Relaxed structures: Ti3Cr2N5

Films of Ti3Cr2N5 with (100) faces were cut to different thicknesses. Each has the bulk's composition, and bare surfaces. Indices refer to the conventional cell of the ordered crystal (C2/m). On the cubic axes of the simpler crystal in which Ti and Cr aren't told apart, (100) is of the type {211}. The in-plane lattice was held at the bulk's, and all atoms relaxed.

Ti3Cr2N5 (C2/m), spin-polarized, relaxed in PBEsol:
{"group": "C2/m", "cell": {"a": 9.582, "b": 2.963, "c": 7.195, "beta": 119.11}, "sites": [["Cr", "4i", 0.2025, 0.5, 0.7983], ["N", "2d", 0, 0.5, 0.5], ["N", "4i", 0.1068, 0, 0.9016], ["N", "4i", 0.2002, 0.5, 0.299], ["Ti", "2b", 0, 0.5, 0], ["Ti", "4i", 0.0973, 0, 0.4022]]}

The (100) surface of Ti3Cr2N5 (C2/m), 4.2 Å film, spin-polarized, relaxed in PBEsol:
10
Lattice="7.1945 0 0 0 2.9636 0 0 0 16.3937" pbc="T T F"
N 3.554 0 6.567
Cr 7.16 0 6.939
Ti 4.555 1.482 7.111
N 1.041 1.482 7.429
Ti 2.332 0 8.197
N 5.929 0 8.197
N 3.623 1.482 8.965
Ti 0.109 1.482 9.282
Cr 4.698 0 9.455
N 1.11 0 9.827

The (100) surface of Ti3Cr2N5 (C2/m), 8.4 Å film, spin-polarized, relaxed in PBEsol:
20
Lattice="7.1945 0 0 0 2.9636 0 0 0 20.5793" pbc="T T F"
N 3.63 0 6.668
Cr 0.003 0 6.857
N 1.083 1.482 7.28
Ti 4.6 1.482 7.315
Ti 2.313 0 8.086
N 5.91 0 8.205
N 3.531 1.482 9.065
Ti 7.087 1.482 9.067
N 1.148 0 9.868
Cr 4.745 0 9.861
Cr 2.251 1.482 10.718
N 5.848 1.482 10.711
N 3.465 0 11.514
Ti 7.104 0 11.513
N 1.086 1.482 12.374
Ti 4.683 1.482 12.494
Ti 2.396 0 13.264
N 5.913 0 13.299
Cr 6.993 1.482 13.723
N 3.366 1.482 13.911

The (100) surface of Ti3Cr2N5 (C2/m), 12.6 Å film, spin-polarized, relaxed in PBEsol:
30
Lattice="7.1945 0 0 0 2.9636 0 0 0 24.7649" pbc="T T F"
N 3.624 0 6.661
Cr 0 0 6.849
N 1.081 1.482 7.281
Ti 4.596 1.482 7.305
Ti 2.303 0 8.079
N 5.909 0 8.198
N 3.543 1.482 9.053
Ti 7.08 1.482 9.063
N 1.126 0 9.883
Cr 4.744 0 9.86
Cr 2.273 1.482 10.689
N 5.865 1.482 10.722
N 3.474 0 11.477
Ti 7.101 0 11.565
N 1.067 1.482 12.382
Ti 4.664 1.482 12.382
Ti 2.227 0 13.199
N 5.855 0 13.288
N 3.464 1.482 14.043
Cr 7.055 1.482 14.076
N 1.008 0 14.882
Cr 4.585 0 14.905
Ti 2.249 1.482 15.702
N 5.786 1.482 15.712
N 3.419 0 16.567
Ti 7.025 0 16.686
N 1.053 1.482 17.484
Ti 4.733 1.482 17.459
Cr 2.134 0 17.916
N 5.705 0 18.104

The (100) surface of Ti3Cr2N5 (C2/m), 16.7 Å film, spin-polarized, relaxed in PBEsol:
40
Lattice="7.1945 0 0 0 2.9636 0 0 0 28.9505" pbc="T T F"
N 3.554 0 6.639
Cr 7.141 0 6.961
N 1.047 1.482 7.27
Ti 4.512 1.482 7.27
Ti 2.231 0 8.072
N 5.858 0 8.178
N 3.532 1.482 9.044
Ti 7.086 1.482 9.089
Cr 4.796 0 9.784
N 1.115 0 9.907
Cr 2.319 1.482 10.714
N 5.851 1.482 10.72
N 3.487 0 11.47
Ti 7.083 0 11.588
N 1.066 1.482 12.375
Ti 4.645 1.482 12.403
Ti 2.206 0 13.21
N 5.867 0 13.282
N 3.44 1.482 14.054
Cr 7.072 1.482 14.089
N 1.026 0 14.897
Cr 4.588 0 14.861
Ti 2.26 1.482 15.74
N 5.793 1.482 15.669
Ti 7.015 0 16.548
N 3.4 0 16.575
Ti 4.577 1.482 17.362
N 0.979 1.482 17.481
Cr 2.147 0 18.237
N 5.809 0 18.23
N 3.351 1.482 19.043
Cr 6.865 1.482 19.167
N 0.934 0 19.907
Ti 4.574 0 19.862
N 5.803 1.482 20.773
Ti 2.235 1.482 20.879
N 3.419 0 21.681
Ti 7.148 0 21.68
Cr 4.52 1.482 21.99
N 0.912 1.482 22.312
